Relaxed structures: Pd

The outermost plane of Pd on both faces of a (001) film of Pd was replaced by Cu, Ir or Au. The film has 5 atoms in its cell. They relaxed, at the in-plane lattice that an earlier step gave it.

A (001) film of Pd, about 10 Å thick, with Ir for the outermost Pd, relaxed in PBE (VASP):
5
Lattice="2.7856 0 0 0 2.7856 0 0 0 20.7992" pbc="T T F"
Ir 1.393 1.393 6.55
Pd 0 0 8.385
Pd 1.393 1.393 10.4
Pd 0 0 12.414
Ir 1.393 1.393 14.249

A (001) film of Pd, about 10 Å thick, with Au for the outermost Pd, relaxed in PBE (VASP):
5
Lattice="2.7856 0 0 0 2.7856 0 0 0 20.7992" pbc="T T F"
Au 1.393 1.393 6.323
Pd 0 0 8.414
Pd 1.393 1.393 10.4
Pd 0 0 12.385
Au 1.393 1.393 14.476
